Crystal record: Ba3SrAsSe2I (Pm)

This crystal was derived from Ba4AsSe2Cl (P2/m) by replacing Cl by I, then replacing 25% of the Ba by Sr in an ordered pattern.

Method
HSE06: hybrid DFT (our DFT code), gave the structure
r2SCAN: meta-GGA DFT (our DFT code), relaxed for itself
PET-OMat-S+D3(BJ): machine-learned potential, relaxed for itself

Computing times, on virtual CPUs of a shared AMD EPYC server
Method | k-points | One run
HSE06 (our DFT code) | 3×5×3 | 1.8 min on 2 CPUs
r2SCAN (our DFT code) | 3×5×3 | 77 s on 1 CPU
MS2 (GPAW) | 3×5×3 | not given
B3LYP (our DFT code) | 2×4×2 | 2 min on 1 CPU
PET-OMat-S+D3(BJ) | n/a | under 1 s on 1 CPU
One run is the wall time to compute the 8-atom cell from scratch, at fixed geometry with those k-points, plus any analysis of its bands, orbitals and charges, which differs between methods. Semilocal runs correct the energies, forces and stresses of B3LYP (our DFT code) for a coarse k-mesh, and a single run's time leaves them out.

Spin-orbit coupling is left out of the properties listed below, though the crystal holds I. The formation energy's elemental references include the I2 molecule.

Structure
Monoclinic, Pm (No. 6), with a = 8.135 Å, b = 4.724 Å, c = 8.225 Å, β = 108.7°
I 1b (0.988, 1/2, 0.490)
As 1a (0.998, 0, 0.004)
Se 1b (0.507, 1/2, 0.008), 1a (0.508, 0, 0.494)
Sr 1a (0.732, 0, 0.217)
Ba 1a (0.264, 0, 0.780), 1b (0.254, 1/2, 0.239), 1b (0.749, 1/2, 0.767)

Stability
At 0 K, HSE06 finds no imaginary vibration at the zone centre. Its HSE06 energy of mixing from Ba4AsSe2I and Sr4AsSe2I in the P2/m structure is +11 meV/atom.

Properties
Property | HSE06 | r2SCAN | PET-OMat-S+D3(BJ)
Band gap (eV) | 1.06 | 0.70 | n/a
Formation energy (eV/atom) | −1.922 | −2.028 | −1.773
Volume per atom (Å³) | 37.41 | 37.54 | 36.63
Bulk modulus (GPa) | n/a | n/a | 34
Harmonic-mean electron mass (m_e) | n/a | 0.407 | n/a
Harmonic-mean hole mass (m_e) | n/a | 0.53 | n/a

In HSE06 the gap is direct. The hybrid B3LYP in our DFT code disagrees on the band gap, giving 1.60 eV. PBEsol in our DFT code disagrees on the band gap, giving 0.29 eV.